Relaxed structures from a DFT study of Ti on Ge's site in GeTe (R3m)

They can include metastable forms and reference structures, such as a clean host or a free molecule. Learned potentials proposed many of the starting structures, and made any amorphous part.

A periodic cell (Ge49Te50Ti, charge +1, net moment 1 μB), relaxed in r2SCAN+rVV10:
100
Lattice="10.4285 -6.0209 -7.205 0 12.0418 -7.205 10.4285 6.0209 7.205" pbc="T T T"
Ge 10.438 3.583 -10.894
Ge 8.346 7.16 -10.88
Ge 12.53 7.169 -10.876
Te 10.439 -1.141 -9.403
Te 8.353 2.47 -9.401
Te 12.514 2.47 -9.404
Te 6.265 6.07 -9.39
Te 10.435 6.08 -9.381
Te 14.605 6.072 -9.393
Te 4.192 9.686 -9.397
Te 8.344 9.676 -9.372
Te 12.532 9.676 -9.376
Te 16.685 9.682 -9.389
Ge 10.444 1.142 -7.273
Ge 8.367 4.764 -7.269
Ge 12.497 4.765 -7.265
Ge 10.44 8.346 -7.259
Ge 6.277 8.378 -7.266
Ge 14.605 8.374 -7.265
Ge 4.171 11.99 -7.259
Ge 16.689 11.979 -7.252
Ge 8.342 11.986 -7.231
Ge 12.527 11.988 -7.231
Te 10.438 -3.622 -5.954
Te 18.878 10.945 -5.893
Te 1.95 10.965 -5.912
Te 8.355 0.044 -5.794
Te 12.52 0.037 -5.797
Te 6.247 3.657 -5.777
Te 10.432 3.657 -5.793
Te 14.629 3.657 -5.775
Te 4.164 7.292 -5.799
Te 8.35 7.266 -5.79
Te 12.522 7.265 -5.787
Te 16.705 7.285 -5.797
Te 6.24 10.893 -5.776
Te 10.433 10.889 -5.754
Te 14.614 10.888 -5.774
Ge 6.284 -1.27 -3.661
Ge 14.604 -1.274 -3.663
Ge 4.27 2.394 -3.696
Ge 16.556 2.423 -3.73
Ge 2.1 5.979 -3.673
Ge 10.437 5.968 -3.651
Ge 18.783 5.975 -3.671
Ge 4.187 9.591 -3.671
Ge 16.694 9.595 -3.67
Ge 10.434 13.099 -3.704
Ge 6.265 13.191 -3.668
Ge 14.615 13.195 -3.665
Ge 10.441 -1.219 -3.608
Ge 8.354 2.368 -3.627
Ge 12.509 2.366 -3.637
Ge 6.272 5.99 -3.648
Ge 14.602 5.998 -3.647
Ge 8.352 9.572 -3.65
Ge 12.528 9.57 -3.642
Te 2.06 1.207 -2.159
Te 10.432 1.25 -2.167
Te 6.266 1.262 -2.17
Te 14.59 1.265 -2.182
Te 4.187 4.877 -2.196
Te 8.348 4.869 -2.181
Te 12.519 4.87 -2.182
Te 16.68 4.876 -2.201
Te 6.246 8.487 -2.173
Te 10.434 8.476 -2.171
Te 14.622 8.489 -2.164
Te 8.352 12.083 -2.196
Te 12.514 12.091 -2.195
Te 18.812 1.228 -2.145
Te 10.463 15.78 -2.142
Ge 2.107 3.599 -0.076
Ge 6.254 3.558 -0.053
Ge 14.627 3.558 -0.056
Ge 18.772 3.597 -0.061
Ge 4.191 7.171 -0.054
Ge 10.44 10.79 -0.06
Ge 8.358 14.419 -0.051
Ge 10.441 3.572 -0.027
Ge 8.356 7.173 -0.039
Ge 12.527 7.171 -0.041
Ge 16.695 7.179 -0.045
Ge 6.288 10.786 -0.045
Ge 14.599 10.787 -0.04
Ge 12.504 14.422 -0.05
Te 4.168 2.468 1.419
Te 8.337 2.478 1.43
Te 12.536 2.47 1.422
Te 16.698 2.465 1.427
Te 6.267 6.077 1.432
Te 10.437 6.072 1.43
Te 14.605 6.077 1.434
Te 8.371 9.678 1.43
Te 12.499 9.676 1.432
Te 10.431 13.303 1.424
Ge 12.557 4.752 3.52
Ge 8.357 4.744 3.563
Ge 10.458 8.369 3.569
Ti 10.379 6.105 6.778

A periodic cell (Ge49Te50Ti, charge +2), relaxed in r2SCAN+rVV10:
100
Lattice="10.4285 -6.0209 -7.205 0 12.0418 -7.205 10.4285 6.0209 7.205" pbc="T T T"
Ge 10.447 3.619 -10.887
Ge 8.366 7.238 -10.88
Ge 12.535 7.239 -10.886
Te 10.451 -1.182 -9.415
Te 8.373 2.418 -9.411
Te 12.525 2.42 -9.413
Te 6.283 6.037 -9.408
Te 10.451 6.035 -9.389
Te 14.618 6.037 -9.413
Te 4.201 9.635 -9.419
Te 8.363 9.645 -9.406
Te 12.541 9.647 -9.413
Te 16.695 9.635 -9.417
Ge 10.449 1.215 -7.276
Ge 8.384 4.834 -7.275
Ge 12.52 4.832 -7.272
Ge 6.281 8.435 -7.282
Ge 10.453 8.397 -7.282
Ge 14.62 8.434 -7.281
Te 10.448 -3.769 -5.996
Te 1.974 10.924 -5.982
Te 18.928 10.927 -5.988
Te 8.365 -0.009 -5.808
Te 12.535 -0.009 -5.809
Te 6.256 3.615 -5.789
Te 10.452 3.62 -5.81
Te 14.65 3.611 -5.786
Te 4.178 7.246 -5.813
Te 8.366 7.23 -5.816
Te 12.538 7.231 -5.811
Te 16.723 7.247 -5.813
Te 6.264 10.853 -5.808
Te 10.45 10.869 -5.786
Te 14.637 10.851 -5.809
Ge 10.451 13.085 -3.757
Ge 6.288 -1.192 -3.677
Ge 10.449 -1.172 -3.667
Ge 14.616 -1.191 -3.681
Ge 8.384 2.432 -3.652
Ge 12.518 2.424 -3.654
Ge 4.324 2.496 -3.741
Ge 16.578 2.494 -3.735
Ge 2.108 6.037 -3.678
Ge 6.292 6.049 -3.653
Ge 10.451 6.035 -3.658
Ge 14.614 6.047 -3.652
Ge 18.796 6.035 -3.679
Ge 4.199 9.639 -3.669
Ge 8.355 9.625 -3.659
Ge 12.544 9.628 -3.653
Ge 16.704 9.64 -3.668
Ge 14.633 13.248 -3.68
Ge 6.268 13.252 -3.684
Te 6.283 1.231 -2.213
Te 10.45 1.203 -2.192
Te 14.615 1.226 -2.21
Te 4.208 4.828 -2.214
Te 8.367 4.838 -2.195
Te 12.538 4.832 -2.2
Te 16.698 4.83 -2.213
Te 10.45 8.441 -2.199
Te 6.263 8.452 -2.196
Te 14.641 8.451 -2.195
Te 8.368 12.036 -2.222
Te 12.534 12.039 -2.218
Te 2.061 1.183 -2.126
Te 18.848 1.175 -2.124
Te 10.447 15.714 -2.133
Ge 4.202 0.015 -0.07
Ge 16.697 0.017 -0.073
Ge 2.114 3.624 -0.072
Ge 6.275 3.626 -0.063
Ge 14.63 3.625 -0.063
Ge 18.781 3.625 -0.073
Ge 8.377 7.237 -0.052
Ge 12.521 7.232 -0.056
Ge 10.45 10.864 -0.067
Ge 8.365 14.453 -0.076
Ge 12.534 14.454 -0.073
Ge 8.355 0.031 -0.038
Ge 12.545 0.027 -0.041
Ge 10.45 3.643 -0.048
Ge 4.205 7.22 -0.045
Ge 16.697 7.222 -0.043
Ge 6.3 10.852 -0.05
Ge 14.597 10.85 -0.045
Te 4.195 2.421 1.4
Te 8.365 2.448 1.417
Te 12.54 2.447 1.413
Te 16.708 2.419 1.404
Te 6.3 6.024 1.412
Te 10.45 6.038 1.406
Te 14.599 6.02 1.411
Te 8.387 9.644 1.41
Te 12.507 9.638 1.41
Te 10.449 13.264 1.401
Ge 8.346 4.812 3.568
Ge 12.551 4.815 3.569
Ge 10.454 8.449 3.58
Ti 10.459 6.009 6.684

A periodic cell (Ge49Te50Ti, net moment 2 μB), relaxed in r2SCAN+rVV10:
100
Lattice="10.4285 -6.0209 -7.205 0 12.0418 -7.205 10.4285 6.0209 7.205" pbc="T T T"
Ge 10.43 3.62 -10.872
Ge 8.359 7.224 -10.866
Ge 12.503 7.224 -10.867
Te 10.433 -1.198 -9.39
Te 8.352 2.41 -9.389
Te 12.511 2.411 -9.391
Te 6.262 6.019 -9.393
Te 10.431 6.021 -9.385
Te 14.6 6.017 -9.392
Te 4.177 9.634 -9.393
Te 8.349 9.635 -9.384
Te 12.512 9.636 -9.384
Te 16.686 9.635 -9.393
Ge 10.433 1.203 -7.251
Ge 6.258 8.427 -7.254
Ge 14.607 8.427 -7.253
Ge 8.358 -2.401 -7.225
Ge 8.346 4.818 -7.247
Ge 12.516 4.817 -7.248
Ge 10.431 8.412 -7.247
Ge 2.097 8.451 -7.229
Te 2.055 10.87 -5.855
Te 18.815 10.873 -5.857
Te 10.433 -3.675 -5.849
Te 8.348 -0.002 -5.78
Te 12.518 -0.003 -5.78
Te 6.251 3.606 -5.767
Te 10.431 3.607 -5.789
Te 14.61 3.608 -5.766
Te 4.174 7.229 -5.781
Te 8.343 7.217 -5.79
Te 12.521 7.216 -5.789
Te 16.693 7.229 -5.78
Te 6.26 10.83 -5.786
Te 10.432 10.847 -5.763
Te 14.604 10.832 -5.787
Ge 10.431 -1.18 -3.651
Ge 4.213 2.432 -3.65
Ge 4.178 9.632 -3.658
Ge 16.681 9.63 -3.657
Ge 10.43 13.183 -3.673
Ge 6.266 -1.206 -3.644
Ge 14.597 -1.208 -3.642
Ge 8.345 2.419 -3.63
Ge 12.517 2.418 -3.629
Ge 16.654 2.431 -3.648
Ge 2.086 6.027 -3.642
Ge 6.258 6.029 -3.634
Ge 10.43 6.025 -3.635
Ge 14.605 6.027 -3.633
Ge 18.778 6.027 -3.639
Ge 8.337 9.627 -3.635
Ge 12.525 9.628 -3.636
Ge 6.251 13.246 -3.645
Ge 14.609 13.244 -3.646
Te 2.029 1.17 -2.172
Te 6.265 1.208 -2.179
Te 10.431 1.202 -2.167
Te 14.601 1.206 -2.178
Te 18.836 1.169 -2.17
Te 4.179 4.818 -2.176
Te 8.343 4.816 -2.17
Te 12.52 4.819 -2.17
Te 16.686 4.817 -2.175
Te 6.245 8.432 -2.174
Te 10.434 8.433 -2.175
Te 14.614 8.429 -2.173
Te 8.347 12.03 -2.18
Te 12.514 12.03 -2.181
Te 10.431 15.713 -2.168
Ge 4.177 -0.009 -0.025
Ge 8.348 0.011 -0.033
Ge 12.512 0.011 -0.034
Ge 16.685 -0.01 -0.025
Ge 2.075 3.62 -0.022
Ge 6.251 3.607 -0.037
Ge 10.43 3.615 -0.037
Ge 14.612 3.606 -0.037
Ge 4.179 7.225 -0.033
Ge 8.345 7.235 -0.04
Ge 12.518 7.233 -0.038
Ge 16.682 7.223 -0.032
Ge 6.26 10.839 -0.037
Ge 14.6 10.839 -0.037
Ge 10.431 10.856 -0.039
Ge 8.336 14.474 -0.026
Te 4.171 2.406 1.431
Te 8.347 2.419 1.429
Te 12.515 2.42 1.428
Te 16.692 2.404 1.432
Te 6.269 6.013 1.426
Te 10.432 6.022 1.42
Te 14.595 6.013 1.427
Te 8.349 9.641 1.425
Te 12.512 9.637 1.425
Te 10.431 13.253 1.427
Ge 8.338 4.811 3.535
Ge 12.524 4.811 3.535
Ge 10.431 8.445 3.527
Ti 10.441 6.002 6.913

A periodic cell (Ge49Te50Ti, charge +1, net moment 1 μB), relaxed in r2SCAN+rVV10:
100
Lattice="10.4285 -6.0209 -7.205 0 12.0418 -7.205 10.4285 6.0209 7.205" pbc="T T T"
Ge 10.435 3.618 -10.876
Ge 8.357 7.229 -10.871
Ge 12.511 7.226 -10.873
Te 10.428 -1.197 -9.401
Te 8.355 2.42 -9.398
Te 12.514 2.415 -9.401
Te 6.271 6.027 -9.395
Te 10.431 6.028 -9.383
Te 14.6 6.026 -9.393
Te 4.183 9.629 -9.402
Te 8.35 9.634 -9.396
Te 12.517 9.638 -9.391
Te 16.685 9.633 -9.406
Ge 10.432 1.202 -7.262
Ge 8.363 4.822 -7.254
Ge 12.514 4.821 -7.256
Ge 6.262 8.429 -7.261
Ge 10.435 8.402 -7.259
Ge 14.61 8.431 -7.268
Te 10.427 -3.711 -5.909
Te 2.006 10.886 -5.91
Te 18.895 10.917 -5.933
Te 8.351 -0.011 -5.787
Te 12.517 -0.008 -5.792
Te 6.244 3.608 -5.767
Te 10.435 3.612 -5.793
Te 14.625 3.613 -5.775
Te 4.166 7.24 -5.79
Te 8.347 7.225 -5.794
Te 12.524 7.227 -5.797
Te 16.704 7.245 -5.799
Te 6.255 10.843 -5.789
Te 14.624 10.843 -5.793
Te 10.438 10.857 -5.769
Ge 6.271 -1.209 -3.659
Ge 10.437 -1.184 -3.653
Ge 14.597 -1.208 -3.654
Ge 4.291 2.473 -3.705
Ge 16.619 2.458 -3.681
Ge 2.085 6.025 -3.659
Ge 18.779 6.033 -3.66
Ge 4.185 9.633 -3.656
Ge 16.684 9.633 -3.655
Ge 10.441 13.136 -3.7
Ge 6.251 13.242 -3.655
Ge 14.624 13.239 -3.66
Ge 8.364 2.417 -3.635
Ge 12.514 2.418 -3.64
Ge 6.268 6.038 -3.637
Ge 10.436 6.027 -3.646
Ge 14.606 6.032 -3.647
Ge 8.343 9.625 -3.638
Ge 12.529 9.627 -3.645
Te 6.27 1.213 -2.193
Te 10.44 1.201 -2.176
Te 14.604 1.215 -2.19
Te 18.815 1.157 -2.157
Te 4.183 4.825 -2.194
Te 8.351 4.827 -2.182
Te 12.524 4.826 -2.187
Te 16.685 4.831 -2.194
Te 6.251 8.443 -2.176
Te 10.438 8.434 -2.185
Te 14.622 8.44 -2.182
Te 8.354 12.038 -2.196
Te 12.525 12.033 -2.199
Te 10.406 15.723 -2.155
Te 2.048 1.183 -2.137
Ge 16.692 0.004 -0.055
Ge 6.255 3.611 -0.051
Ge 14.616 3.611 -0.051
Ge 10.437 10.853 -0.055
Ge 8.358 14.459 -0.057
Ge 12.532 14.456 -0.052
Ge 4.182 -0.002 -0.041
Ge 8.35 0.009 -0.034
Ge 12.529 0.007 -0.032
Ge 2.087 3.615 -0.043
Ge 10.434 3.62 -0.04
Ge 18.784 3.622 -0.049
Ge 4.181 7.224 -0.037
Ge 8.352 7.226 -0.044
Ge 12.512 7.224 -0.042
Ge 16.685 7.215 -0.035
Ge 6.275 10.846 -0.039
Ge 14.591 10.841 -0.039
Te 4.178 2.413 1.422
Te 8.345 2.423 1.421
Te 12.524 2.432 1.429
Te 16.697 2.412 1.416
Te 6.268 6.019 1.418
Te 10.431 6.026 1.417
Te 14.592 6.017 1.424
Te 8.368 9.638 1.423
Te 12.504 9.636 1.42
Te 10.438 13.257 1.413
Ge 8.322 4.803 3.52
Ge 12.519 4.798 3.572
Ge 10.416 8.432 3.568
Ti 10.476 6.045 6.794

A periodic cell (Ge24Te25Ti, charge +2), relaxed in HSE06:
50
Lattice="0 0 -10.8076 10.4285 6.0209 -3.6025 0 -12.0418 -3.6025" pbc="T T T"
Ge 8.327 -4.85 -14.424
Ge 10.402 -1.186 -14.411
Te 0.041 -9.786 -13.179
Te 8.522 4.916 -13.106
Te 2.098 -6.059 -12.959
Te 6.305 1.231 -12.966
Te 6.28 -6.029 -12.929
Te 4.208 -2.417 -12.94
Te 8.365 -2.417 -12.92
Ge 2.05 -3.636 -10.851
Ge 6.121 -3.564 -10.914
Ge 4.172 0.021 -10.864
Ge 4.136 -7.247 -10.825
Ge 10.402 -3.635 -10.824
Ge 8.301 -0.01 -10.844
Ge 6.234 3.595 -10.833
Ge 10.395 3.61 -10.822
Te 1.976 -1.099 -9.576
Te 4.172 -4.786 -9.354
Te 6.234 -1.179 -9.356
Te 2.095 -8.445 -9.304
Te 8.408 -4.85 -9.256
Te 0.022 -4.824 -9.338
Te 4.201 2.422 -9.336
Te 8.35 2.427 -9.325
Ge 10.406 1.06 -7.31
Ge 2.081 -6.015 -7.223
Ge 6.265 -6.018 -7.238
Ge 4.178 -2.447 -7.207
Ge 8.309 -2.434 -7.249
Ge 2.066 1.189 -7.203
Ge 6.225 1.179 -7.222
Ge 8.325 4.803 -7.248
Te 4.221 -7.203 -5.762
Te 8.374 -0.021 -5.751
Te 0.014 -7.192 -5.736
Te 2.093 -3.593 -5.716
Te 6.267 -3.596 -5.736
Te 0.005 -0.001 -5.701
Te 4.166 0.01 -5.704
Te 6.253 3.607 -5.718
Ge 2.108 -8.445 -3.659
Ge 4.301 2.479 -3.742
Ge 4.144 -4.854 -3.639
Ge 2.054 -1.22 -3.621
Ge 6.262 -1.216 -3.621
Ge 8.352 2.406 -3.637
Te 0.006 -2.341 -2.053
Te 2.036 1.172 -2.102
Ti 0.042 0.021 -0.448

A periodic cell (Ge24Te25Ti, net moment 2 μB), relaxed in HSE06:
50
Lattice="0 0 -10.8076 10.4285 6.0209 -3.6025 0 -12.0418 -3.6025" pbc="T T T"
Ge 8.319 -4.863 -14.456
Ge 10.398 -1.184 -14.453
Te 0.034 -9.654 -13.03
Te 2.117 -6.031 -12.962
Te 8.361 -2.406 -12.957
Te 6.279 1.21 -12.957
Te 8.392 4.841 -12.991
Te 6.265 -6.024 -12.943
Te 4.196 -2.406 -12.946
Ge 6.192 -3.597 -10.861
Ge 10.416 -3.616 -10.877
Ge 8.321 -0.007 -10.863
Ge 10.378 3.608 -10.853
Ge 4.162 -7.262 -10.847
Ge 2.076 -3.599 -10.827
Ge 4.16 -0.025 -10.839
Ge 6.246 3.6 -10.844
Te 8.403 -4.819 -9.354
Te 2.084 -1.169 -9.429
Te 6.272 -1.177 -9.358
Te 2.107 -8.426 -9.335
Te 0.022 -4.809 -9.343
Te 4.187 -4.806 -9.345
Te 4.196 2.421 -9.334
Te 8.348 2.412 -9.338
Ge 4.178 -2.454 -7.251
Ge 10.414 1.138 -7.258
Ge 8.337 4.811 -7.272
Ge 6.252 -6.052 -7.216
Ge 2.068 -6.022 -7.234
Ge 8.356 -2.434 -7.227
Ge 2.082 1.201 -7.245
Ge 6.226 1.211 -7.244
Te 4.191 -7.216 -5.753
Te 2.098 -3.6 -5.755
Te 0.016 -7.209 -5.744
Te 6.281 -3.603 -5.74
Te 0.017 0.004 -5.744
Te 4.186 0.012 -5.738
Te 8.368 -0.001 -5.743
Te 6.275 3.622 -5.734
Ti 10.417 6.015 -3.855
Ge 4.154 -4.835 -3.66
Ge 2.081 -1.219 -3.676
Ge 4.177 2.406 -3.685
Ge 2.06 -8.434 -3.637
Ge 6.249 -1.224 -3.633
Ge 8.315 2.413 -3.614
Te 2.041 1.172 -2.158
Te 0.031 -2.358 -2.148

A periodic cell (Ge24Te25Ti, charge -1, net moment 3 μB), relaxed in HSE06:
50
Lattice="0 0 -10.8076 10.4285 6.0209 -3.6025 0 -12.0418 -3.6025" pbc="T T T"
Ge 8.339 -4.858 -14.476
Ge 10.417 -1.179 -14.46
Te 0.042 -9.617 -13.019
Te 2.105 -6.005 -12.978
Te 6.27 -6.024 -12.961
Te 8.363 -2.406 -12.976
Te 6.282 1.216 -12.967
Te 8.366 4.825 -13.006
Te 4.184 -9.625 -12.947
Te 4.218 -2.406 -12.949
Ge 4.167 -7.253 -10.869
Ge 4.196 -0.029 -10.858
Ge 8.327 0.001 -10.878
Ge 6.234 3.595 -10.851
Ge 10.394 3.62 -10.871
Ge 2.094 -3.59 -10.842
Ge 6.262 -3.635 -10.841
Te 0.028 -4.8 -9.354
Te 4.198 -4.805 -9.363
Te 2.115 -1.179 -9.419
Te 6.287 -1.202 -9.376
Te 8.35 2.416 -9.355
Te 2.114 -8.432 -9.343
Te 8.452 -4.853 -9.347
Ge 0.007 -9.612 -7.286
Ge 6.263 -6.026 -7.25
Ge 4.192 -2.442 -7.258
Ge 2.08 1.199 -7.252
Ge 6.236 1.211 -7.266
Ge 8.314 4.799 -7.292
Ge 2.09 -6.018 -7.244
Ge 8.377 -2.425 -7.245
Ge 10.416 1.218 -7.237
Te 0.025 -7.192 -5.752
Te 4.197 -7.216 -5.758
Te 2.101 -3.598 -5.773
Te 6.293 -3.601 -5.751
Te 8.375 0.008 -5.758
Te 0.017 0.001 -5.737
Te 4.184 0.019 -5.747
Te 6.254 3.609 -5.739
Ti 0.004 -12.035 -3.81
Ge 2.075 -8.396 -3.659
Ge 4.166 -4.829 -3.674
Ge 2.114 -1.215 -3.687
Ge 4.18 2.411 -3.681
Ge 8.339 2.405 -3.652
Ge 6.261 -1.207 -3.641
Te 2.02 1.159 -2.154
Te 0.028 -2.302 -2.144

A periodic cell (Ge24Te25Ti, charge -2, net moment 2 μB), relaxed in HSE06:
50
Lattice="0 0 -10.8076 10.4285 6.0209 -3.6025 0 -12.0418 -3.6025" pbc="T T T"
Ge 8.495 -4.828 -14.608
Ge 6.247 -8.417 -14.453
Ge 6.276 -1.202 -14.399
Te 8.368 -2.39 -12.971
Te 6.255 1.254 -12.977
Te 4.167 -9.616 -12.916
Te 2.007 -6.05 -12.886
Te 6.207 -6.052 -12.925
Te 4.142 -2.376 -12.906
Te 0.02 -9.704 -12.795
Te 8.411 4.811 -12.832
Ge 0.039 -7.172 -10.952
Ge 6.164 -3.514 -10.951
Ge 4.245 -7.175 -10.941
Ge 8.338 -0.067 -10.917
Ge 10.419 3.566 -10.858
Ge 2.144 -3.595 -10.826
Ge 4.161 -0.055 -10.812
Te 8.524 -4.83 -9.81
Te 1.992 -1.122 -9.456
Te 2.143 -8.393 -9.417
Te 6.243 -1.202 -9.354
Te 10.398 -1.228 -9.36
Te 8.333 2.356 -9.388
Te 6.251 -8.366 -9.292
Te 0.017 -4.82 -9.337
Te 4.207 -4.755 -9.347
Ge 0.152 -9.562 -7.493
Ti 10.085 -5.829 -7.478
Ge 8.49 4.786 -7.536
Ge 4.303 -9.503 -7.374
Ge 8.357 -3.405 -7.334
Ge 2.19 1.23 -7.323
Ge 2.02 -6.065 -7.204
Ge 4.117 -2.444 -7.21
Ge 6.242 1.286 -7.155
Ge 6.85 -5.623 -7.137
Ge 10.338 1.164 -7.14
Te 0.054 -0.016 -5.757
Te 1.917 -10.844 -5.693
Te 2.057 -3.623 -5.73
Te 4.175 0.038 -5.691
Te 10.393 3.734 -5.733
Te 4.104 -7.221 -5.617
Te 8.316 0.046 -5.646
Te 6.059 -3.601 -5.434
Ge 2.247 -8.32 -3.794
Ge 8.332 2.267 -3.735
Ge 4.202 -4.828 -3.65
Ge 2.053 -1.15 -3.628

A periodic cell (Ge24Te25Ti, charge -3, net moment 3 μB), relaxed in HSE06:
50
Lattice="0 0 -10.8076 10.4285 6.0209 -3.6025 0 -12.0418 -3.6025" pbc="T T T"
Ge 8.473 -4.823 -14.595
Te 8.359 -2.386 -12.953
Te 4.148 -9.636 -12.909
Te 6.199 -6.057 -12.912
Te 2.007 -6.045 -12.878
Te 4.135 -2.375 -12.908
Te 6.208 1.226 -12.886
Te 10.422 1.209 -12.934
Te 0.025 -9.719 -12.756
Te 8.388 4.803 -12.808
Ge 0.046 -7.158 -10.961
Ge 6.16 -3.509 -10.956
Ge 4.229 -7.172 -10.945
Ge 4.241 -0.005 -10.911
Ge 8.332 -0.039 -10.913
Ge 2.15 -3.571 -10.846
Ge 6.237 3.592 -10.826
Te 8.499 -4.854 -9.837
Te 2.139 -8.397 -9.401
Te 1.997 -1.142 -9.358
Te 6.232 -8.393 -9.264
Te 4.197 -4.756 -9.349
Te 6.213 -1.207 -9.336
Te 10.4 -1.209 -9.346
Te 8.314 2.352 -9.35
Ge 0.158 -9.575 -7.48
Ti 9.994 -5.79 -7.481
Ge 8.498 4.714 -7.527
Ge 8.399 -3.41 -7.356
Ge 0.163 -2.352 -7.407
Ge 2.172 1.179 -7.314
Ge 6.322 1.323 -7.253
Ge 2.017 -6.053 -7.207
Ge 4.108 -2.41 -7.242
Ge 10.363 1.176 -7.186
Ge 6.866 -5.62 -7.142
Te 2.045 -3.611 -5.707
Te 0.041 -0.028 -5.734
Te 10.348 3.691 -5.659
Te 1.857 -10.875 -5.61
Te 4.098 -7.237 -5.612
Te 4.155 0.021 -5.649
Te 8.324 0.059 -5.638
Te 6.075 -3.595 -5.438
Ge 2.241 -8.34 -3.819
Ge 8.348 2.282 -3.801
Ge 4.332 2.495 -3.812
Ge 4.218 -4.823 -3.691
Ge 2.073 -1.132 -3.652
Ge 6.303 -1.161 -3.613

A periodic cell (Ge24Te25Ti, charge +1, net moment 1 μB), relaxed in HSE06:
50
Lattice="0 0 -10.8076 10.4285 6.0209 -3.6025 0 -12.0418 -3.6025" pbc="T T T"
Ge 8.321 -4.856 -14.437
Ge 10.393 -1.181 -14.423
Te 0.041 -9.711 -13.106
Te 2.105 -6.05 -12.96
Te 6.296 1.224 -12.965
Te 8.449 4.871 -13.039
Te 6.275 -6.028 -12.936
Te 4.206 -2.409 -12.944
Te 8.359 -2.412 -12.932
Ge 2.064 -3.629 -10.85
Ge 6.142 -3.573 -10.893
Ge 4.169 0.003 -10.869
Ge 4.142 -7.26 -10.835
Ge 10.417 -3.635 -10.846
Ge 8.313 -0.01 -10.849
Ge 6.239 3.596 -10.836
Ge 10.387 3.606 -10.836
Te 2.038 -1.137 -9.508
Te 6.248 -1.183 -9.358
Te 2.101 -8.44 -9.317
Te 0.022 -4.816 -9.341
Te 4.176 -4.794 -9.35
Te 8.392 -4.825 -9.307
Te 4.201 2.422 -9.338
Te 8.351 2.421 -9.333
Ge 10.412 1.081 -7.287
Ge 2.078 -6.019 -7.233
Ge 6.255 -6.035 -7.241
Ge 4.178 -2.46 -7.22
Ge 8.326 -2.427 -7.247
Ge 2.07 1.192 -7.226
Ge 6.217 1.19 -7.234
Ge 8.338 4.81 -7.248
Te 4.211 -7.211 -5.762
Te 0.022 -7.204 -5.741
Te 2.094 -3.603 -5.73
Te 6.274 -3.601 -5.738
Te 0.009 -0.003 -5.719
Te 4.174 0.01 -5.718
Te 8.371 -0.018 -5.746
Te 6.257 3.608 -5.724
Ge 2.089 -8.44 -3.664
Ge 4.26 2.453 -3.723
Ge 4.151 -4.845 -3.647
Ge 2.067 -1.211 -3.647
Ge 6.259 -1.219 -3.631
Ge 8.333 2.406 -3.64
Te 0.023 -2.369 -2.106
Te 2.064 1.184 -2.141
Ti 0.013 0.007 -0.37

A periodic cell (Ge24Te25Ti, charge -4, net moment 2 μB), relaxed in HSE06:
50
Lattice="0 0 -10.8076 10.4285 6.0209 -3.6025 0 -12.0418 -3.6025" pbc="T T T"
Te 10.392 -3.662 -16.503
Ge 8.459 -4.735 -14.582
Te 8.324 4.802 -12.971
Te 2.013 -6.083 -12.867
Te 6.172 -6.075 -12.876
Te 8.262 -2.457 -12.875
Te 4.129 -2.438 -12.883
Te 6.209 1.163 -12.871
Te 10.365 1.169 -12.882
Ge 0.065 -7.176 -10.951
Ge 6.287 -3.532 -10.954
Ge 4.268 0.003 -10.957
Ge 4.24 -7.198 -10.938
Ge 2.18 -3.534 -10.898
Ge 8.404 0.063 -10.946
Ge 6.215 3.583 -10.833
Te 4.106 -4.851 -9.268
Te 8.275 -4.894 -9.257
Te 2.018 -1.214 -9.294
Te 6.176 -1.242 -9.267
Te 10.375 -1.233 -9.275
Te 4.102 2.369 -9.29
Te 8.252 2.357 -9.262
Te 10.389 5.992 -9.281
Te 2.008 -8.488 -9.246
Ge 0.142 -2.359 -7.384
Ge 8.477 4.89 -7.366
Ge 0.067 -9.631 -7.317
Ge 2.169 -5.969 -7.327
Ge 6.309 -5.997 -7.323
Ge 4.241 -2.391 -7.341
Ge 8.467 -2.378 -7.31
Ge 2.132 1.228 -7.289
Ge 6.332 1.249 -7.343
Te 4.118 -7.248 -5.67
Te 2.008 -3.655 -5.675
Te 6.191 -3.654 -5.67
Te 8.291 -0.045 -5.675
Te 10.32 3.593 -5.652
Te 4.075 -0.043 -5.641
Te 6.198 3.578 -5.648
Ge 2.144 -8.358 -3.75
Ge 4.27 -4.801 -3.754
Ge 4.329 2.49 -3.804
Ti 10.39 5.999 -3.814
Ge 0.08 -4.84 -3.739
Ge 6.341 -1.164 -3.717
Ge 2.132 -1.149 -3.723
Ge 8.393 2.434 -3.728
Te 1.928 1.109 -2.024

A periodic cell (Ge24Te25Ti, charge -3, net moment 1 μB), relaxed in HSE06:
50
Lattice="0 0 -10.8076 10.4285 6.0209 -3.6025 0 -12.0418 -3.6025" pbc="T T T"
Ge 8.46 -4.81 -14.59
Ge 6.292 -1.164 -14.406
Te 8.359 -2.384 -12.952
Te 4.141 -9.64 -12.908
Te 6.193 -6.057 -12.917
Te 2.006 -6.04 -12.886
Te 4.134 -2.369 -12.916
Te 6.203 1.233 -12.886
Te 10.425 1.208 -12.943
Te 0.018 -9.72 -12.767
Te 8.37 4.796 -12.816
Ge 0.052 -7.157 -10.973
Ge 6.151 -3.503 -10.972
Ge 4.221 -7.164 -10.94
Ge 4.249 0.008 -10.933
Ge 8.323 -0.049 -10.897
Ge 2.135 -3.576 -10.826
Ge 6.233 3.591 -10.821
Te 8.489 -4.847 -9.844
Te 2.131 -8.394 -9.413
Te 10.396 -1.215 -9.356
Te 6.228 -8.386 -9.26
Te 4.19 -4.758 -9.347
Te 6.213 -1.206 -9.35
Te 2.001 -1.149 -9.349
Te 8.302 2.347 -9.342
Ge 8.515 4.726 -7.562
Ge 0.154 -9.563 -7.47
Ti 9.969 -5.792 -7.489
Ge 4.341 -9.52 -7.41
Ge 8.382 -3.408 -7.364
Ge 0.162 -2.335 -7.424
Ge 2.18 1.195 -7.321
Ge 2.018 -6.051 -7.214
Ge 4.084 -2.397 -7.235
Ge 10.344 1.198 -7.167
Ge 6.318 1.334 -7.242
Ge 6.856 -5.621 -7.149
Te 2.037 -3.613 -5.721
Te 0.04 -0.029 -5.739
Te 4.143 0.02 -5.651
Te 10.339 3.699 -5.667
Te 1.842 -10.884 -5.604
Te 4.094 -7.236 -5.613
Te 8.317 0.066 -5.642
Te 6.086 -3.591 -5.443
Ge 2.234 -8.334 -3.798
Ge 8.343 2.297 -3.8
Ge 4.227 -4.816 -3.696
Ge 2.063 -1.116 -3.659
